Relaxed structures: Ba2YHfO6

One point defect at a time was put into Ba2YHfO6: O vacancy; Ba vacancy; Y-on-Ba antisite. The perfect cell has 40 atoms. Its lattice was held, and the atoms relaxed.

Ba2YHfO6 (Fm-3m), relaxed in r2SCAN:
{"group": "Fm-3m", "cell": {"a": 8.595}, "sites": [["Ba", "8c", 0.25, 0.25, 0.25], ["Hf", "4b", 0, 0, 0.5], ["O", "24e", 0, 0, 0.2589], ["Y", "4a", 0, 0, 0]]}

Ba2YHfO6 (Fm-3m), relaxed in PBEsol:
{"group": "Fm-3m", "cell": {"a": 8.539}, "sites": [["Ba", "8c", 0.25, 0.25, 0.25], ["Hf", "4b", 0, 0, 0.5], ["O", "24e", 0, 0, 0.2583], ["Y", "4a", 0, 0, 0]]}

Ba2YHfO6 (Fm-3m), relaxed in r2SCAN+rVV10:
{"group": "Fm-3m", "cell": {"a": 8.565}, "sites": [["Ba", "8c", 0.25, 0.25, 0.25], ["Hf", "4b", 0, 0, 0.5], ["O", "24e", 0, 0, 0.2587], ["Y", "4a", 0, 0, 0]]}

A neutral O vacancy in Ba2YHfO6 (Fm-3m), 40-atom cell, relaxed in r2SCAN:
{"group": "P4mm", "cell": {"a": 8.595, "c": 8.595}, "sites": [["Ba", "4d", 0.2357, 0.2357, 0.2441], ["Ba", "4d", 0.2439, 0.2439, 0.748], ["Hf", "1a", 0, 0, 0.4969], ["Hf", "1b", 0.5, 0.5, 0.4861], ["Hf", "2c", 0, 0.5, 0.9969], ["O", "1a", 0, 0, 0.2543], ["O", "1a", 0, 0, 0.7374], ["O", "1b", 0.5, 0.5, 0.2603], ["O", "2c", 0, 0.5, 0.2406], ["O", "2c", 0, 0.5, 0.7584], ["O", "4e", 0, 0.2416, 0.49], ["O", "4e", 0, 0.2587, 0.008], ["O", "4f", 0.2455, 0.5, 0.9768], ["O", "4f", 0.2668, 0.5, 0.5378], ["Y", "1a", 0, 0, 0.9948], ["Y", "1b", 0.5, 0.5, 0.014], ["Y", "2c", 0, 0.5, 0.502]]}

A neutral O vacancy in Ba2YHfO6 (Fm-3m), 40-atom cell, relaxed in PBEsol:
{"group": "P4mm", "cell": {"a": 8.539, "c": 8.539}, "sites": [["Ba", "4d", 0.2329, 0.2329, 0.2438], ["Ba", "4d", 0.2456, 0.2456, 0.7481], ["Hf", "1a", 0, 0, 0.4971], ["Hf", "1b", 0.5, 0.5, 0.4886], ["Hf", "2c", 0, 0.5, 0.9968], ["O", "1a", 0, 0, 0.2527], ["O", "1a", 0, 0, 0.7369], ["O", "1b", 0.5, 0.5, 0.2614], ["O", "2c", 0, 0.5, 0.241], ["O", "2c", 0, 0.5, 0.7577], ["O", "4e", 0, 0.2421, 0.486], ["O", "4e", 0, 0.2581, 0.0111], ["O", "4f", 0.246, 0.5, 0.9723], ["O", "4f", 0.2663, 0.5, 0.5435], ["Y", "1a", 0, 0, 0.993], ["Y", "1b", 0.5, 0.5, 0.0145], ["Y", "2c", 0, 0.5, 0.502]]}

A neutral O vacancy in Ba2YHfO6 (Fm-3m), 40-atom cell, relaxed in r2SCAN+rVV10:
{"group": "P4mm", "cell": {"a": 8.565, "c": 8.565}, "sites": [["Ba", "4d", 0.2362, 0.2362, 0.2444], ["Ba", "4d", 0.2437, 0.2437, 0.7482], ["Hf", "1a", 0, 0, 0.4969], ["Hf", "1b", 0.5, 0.5, 0.4866], ["Hf", "2c", 0, 0.5, 0.997], ["O", "1a", 0, 0, 0.2542], ["O", "1a", 0, 0, 0.7375], ["O", "1b", 0.5, 0.5, 0.2601], ["O", "2c", 0, 0.5, 0.2407], ["O", "2c", 0, 0.5, 0.7582], ["O", "4e", 0, 0.2417, 0.4896], ["O", "4e", 0, 0.2586, 0.0083], ["O", "4f", 0.2455, 0.5, 0.976], ["O", "4f", 0.2665, 0.5, 0.5383], ["Y", "1a", 0, 0, 0.9949], ["Y", "1b", 0.5, 0.5, 0.013], ["Y", "2c", 0, 0.5, 0.5019]]}

A neutral Ba vacancy in Ba2YHfO6 (Fm-3m), 40-atom cell, relaxed in r2SCAN:
{"group": "P-43m", "cell": {"a": 8.595}, "sites": [["Ba", "1a", 0, 0, 0], ["Ba", "3c", 0, 0.5, 0.5], ["Ba", "3d", 0, 0, 0.5], ["Hf", "4e", 0.2511, 0.2511, 0.2511], ["O", "12i", 0.0068, 0.2452, 0.2452], ["O", "12i", 0.235, 0.235, 0.4885], ["Y", "4e", 0.2551, 0.2551, 0.7449]]}

A neutral Ba vacancy in Ba2YHfO6 (Fm-3m), 40-atom cell, relaxed in PBEsol:
{"group": "P-43m", "cell": {"a": 8.539}, "sites": [["Ba", "1a", 0, 0, 0], ["Ba", "3c", 0, 0.5, 0.5], ["Ba", "3d", 0, 0, 0.5], ["Hf", "4e", 0.2508, 0.2508, 0.2508], ["O", "12i", 0.0061, 0.2444, 0.2444], ["O", "12i", 0.2338, 0.2338, 0.489], ["Y", "4e", 0.255, 0.255, 0.745]]}

A neutral Ba vacancy in Ba2YHfO6 (Fm-3m), 40-atom cell, relaxed in r2SCAN+rVV10:
{"group": "P-43m", "cell": {"a": 8.565}, "sites": [["Ba", "1a", 0, 0, 0], ["Ba", "3c", 0, 0.5, 0.5], ["Ba", "3d", 0, 0, 0.5], ["Hf", "4e", 0.251, 0.251, 0.251], ["O", "12i", 0.0066, 0.245, 0.245], ["O", "12i", 0.2347, 0.2347, 0.4886], ["Y", "4e", 0.2553, 0.2553, 0.7447]]}

A neutral Y-on-Ba antisite in Ba2YHfO6 (Fm-3m), 40-atom cell, relaxed in r2SCAN:
{"group": "P-43m", "cell": {"a": 8.595}, "sites": [["Ba", "1a", 0, 0, 0], ["Ba", "3c", 0, 0.5, 0.5], ["Ba", "3d", 0, 0, 0.5], ["Hf", "4e", 0.2524, 0.2524, 0.2524], ["O", "12i", 0.0106, 0.2556, 0.2556], ["O", "12i", 0.2644, 0.2644, 0.4931], ["Y", "1b", 0.5, 0.5, 0.5], ["Y", "4e", 0.2505, 0.2505, 0.7495]]}

A neutral Y-on-Ba antisite in Ba2YHfO6 (Fm-3m), 40-atom cell, relaxed in PBEsol:
{"group": "P-43m", "cell": {"a": 8.539}, "sites": [["Ba", "1a", 0, 0, 0], ["Ba", "3c", 0, 0.5, 0.5], ["Ba", "3d", 0, 0, 0.5], ["Hf", "4e", 0.2523, 0.2523, 0.2523], ["O", "12i", 0.01, 0.256, 0.256], ["O", "12i", 0.2649, 0.2649, 0.4936], ["Y", "1b", 0.5, 0.5, 0.5], ["Y", "4e", 0.2505, 0.2505, 0.7495]]}

A neutral Y-on-Ba antisite in Ba2YHfO6 (Fm-3m), 40-atom cell, relaxed in r2SCAN+rVV10:
{"group": "P-43m", "cell": {"a": 8.565}, "sites": [["Ba", "1a", 0, 0, 0], ["Ba", "3c", 0, 0.5, 0.5], ["Ba", "3d", 0, 0, 0.5], ["Hf", "4e", 0.2523, 0.2523, 0.2523], ["O", "12i", 0.0104, 0.2556, 0.2556], ["O", "12i", 0.2645, 0.2645, 0.4933], ["Y", "1b", 0.5, 0.5, 0.5], ["Y", "4e", 0.2503, 0.2503, 0.7497]]}
